Relaxed structures: Ta4N5

In Ta4N5, one Ta atom in 16 was replaced by Fe or Y. All runs used one cell of 36 atoms, in which the atoms and the lattice relaxed.

Fe substituting for Ta in Ta4N5 (I4/m), 1 in 16, spin-polarized, relaxed in r2SCAN:
36
Lattice="-0.0092 -6.8341 -4.2554 -0.0092 -6.8341 4.2554 -6.8874 -0.0092 -4.2554" pbc="T T T"
N -6.264 -8.943 -6.369
N -4.723 -6.181 -6.396
N -5.624 -10.899 -4.255
Ta -6.174 -8.751 -4.255
N -4.119 -8.178 -4.255
Ta -2.089 -7.627 -4.255
N -0.131 -6.894 -4.255
Ta -4.939 -6.107 -4.255
N -2.77 -5.55 -4.255
N -5.519 -4.038 -4.255
Ta -6.1 -1.951 -4.255
Ta -2.722 -12.181 -2.185
Ta -4.169 -1.43 -2.161
Ta -5.392 -10.994 -2.128
N -3.465 -10.248 -2.134
Ta -1.523 -9.537 -2.114
N -6.264 -8.943 -2.141
Ta -4.178 -8.264 -2.094
N -2.136 -7.456 -2.124
N -4.723 -6.181 -2.114
Ta -2.713 -5.347 -2.07
N -0.623 -4.73 -2.136
Ta -5.382 -4.16 -2.128
N -3.456 -3.414 -2.121
Ta -1.514 -2.703 -2.142
Ta -0.688 -11.77 0
N -1.324 -9.632 0
N -4.089 -8.164 0
Ta -1.984 -7.547 0
N -0.016 -6.816 0
Fe -5.118 -6.204 0
N -2.761 -5.516 0
Ta -0.682 -4.876 0
N -1.284 -2.763 0
N -2.136 -7.456 2.124
N -0.623 -4.73 2.136

Fe substituting for Ta in Ta4N5 (I4/m), 1 in 16, spin-polarized, relaxed in PBEsol:
36
Lattice="-0.0092 -6.7939 -4.2447 -0.0092 -6.7939 4.2447 -6.8433 -0.0092 -4.2447" pbc="T T T"
N -6.225 -8.877 -6.356
N -4.709 -6.15 -6.387
N -5.563 -10.841 -4.245
Ta -6.139 -8.71 -4.245
N -4.088 -8.147 -4.245
Ta -2.061 -7.563 -4.245
N -0.12 -6.851 -4.245
Ta -4.895 -6.077 -4.245
N -2.761 -5.499 -4.245
N -5.465 -4.02 -4.245
Ta -6.068 -1.952 -4.245
Ta -2.71 -12.126 -2.181
Ta -5.363 -10.928 -2.13
N -3.439 -10.187 -2.129
Ta -1.5 -9.484 -2.111
N -6.225 -8.877 -2.134
Ta -4.148 -8.207 -2.097
N -2.101 -7.414 -2.12
N -4.709 -6.15 -2.102
Ta -2.7 -5.332 -2.063
N -0.62 -4.718 -2.131
Ta -5.353 -4.134 -2.115
N -3.43 -3.393 -2.116
Ta -1.491 -2.69 -2.134
Ta -4.139 -1.413 -2.148
Ta -0.688 -11.682 0
N -1.331 -9.577 0
N -4.068 -8.106 0
Ta -1.98 -7.498 0
N -0.012 -6.776 0
Fe -5.122 -6.169 0
N -2.752 -5.47 0
Ta -0.674 -4.838 0
N -1.295 -2.751 0
N -2.101 -7.414 2.12
N -0.62 -4.718 2.131

Y substituting for Ta in Ta4N5 (I4/m), 1 in 16, relaxed in r2SCAN:
36
Lattice="-0.0035 -6.9053 -4.2713 -0.0035 -6.9053 4.2713 -6.9535 -0.0036 -4.2713" pbc="T T T"
N -6.336 -9.024 -6.4
N -4.726 -6.236 -6.316
N -5.719 -10.936 -4.271
Ta -6.246 -8.887 -4.271
N -4.163 -8.244 -4.271
Ta -1.989 -7.631 -4.271
N -0.065 -6.916 -4.271
Ta -5.037 -6.208 -4.271
N -2.861 -5.597 -4.271
N -5.592 -4.095 -4.271
Ta -6.299 -1.936 -4.271
N -4.726 -6.236 -2.226
Ta -2.726 -5.405 -2.167
Ta -5.443 -4.131 -2.204
Ta -2.729 -12.31 -2.104
Ta -5.447 -11.036 -2.068
N -3.47 -10.375 -2.136
Ta -1.524 -9.627 -2.13
N -6.336 -9.024 -2.142
Ta -4.209 -8.422 -2.13
N -2.179 -7.554 -2.133
N -0.635 -4.756 -2.128
N -3.466 -3.469 -2.135
Ta -1.521 -2.722 -2.142
Ta -4.206 -1.517 -2.141
Ta -0.766 -11.896 0
N -1.34 -9.723 0
N -4.111 -8.332 0
Ta -1.991 -7.638 0
N -0.032 -6.921 0
Y -4.917 -6.16 0
N -2.705 -5.572 0
Ta -0.696 -4.974 0
N -1.316 -2.836 0
N -2.179 -7.554 2.133
N -0.635 -4.756 2.128

Y substituting for Ta in Ta4N5 (I4/m), 1 in 16, relaxed in PBEsol:
36
Lattice="-0.0045 -6.858 -4.2664 -0.0045 -6.858 4.2664 -6.8994 -0.0045 -4.2664" pbc="T T T"
N -6.287 -8.947 -6.392
N -4.706 -6.201 -6.316
N -5.659 -10.864 -4.266
Ta -6.204 -8.821 -4.266
N -4.128 -8.209 -4.266
Ta -2.002 -7.586 -4.266
N -0.083 -6.884 -4.266
Ta -4.966 -6.162 -4.266
N -2.834 -5.542 -4.266
N -5.524 -4.073 -4.266
Ta -6.229 -1.958 -4.266
N -4.706 -6.201 -2.217
Ta -5.412 -4.11 -2.182
Ta -2.712 -12.23 -2.119
Ta -5.417 -10.968 -2.084
N -3.448 -10.298 -2.137
Ta -1.501 -9.567 -2.127
N -6.287 -8.947 -2.141
Ta -4.177 -8.35 -2.128
N -2.145 -7.5 -2.13
Ta -2.707 -5.372 -2.147
N -0.627 -4.742 -2.13
N -3.444 -3.441 -2.13
Ta -1.496 -2.709 -2.139
Ta -4.173 -1.492 -2.139
Ta -0.757 -11.794 0
N -1.349 -9.656 0
N -4.077 -8.298 0
Ta -1.988 -7.582 0
N -0.026 -6.854 0
Y -4.889 -6.134 0
N -2.698 -5.514 0
Ta -0.69 -4.907 0
N -1.334 -2.809 0
N -2.145 -7.5 2.13
N -0.627 -4.742 2.13
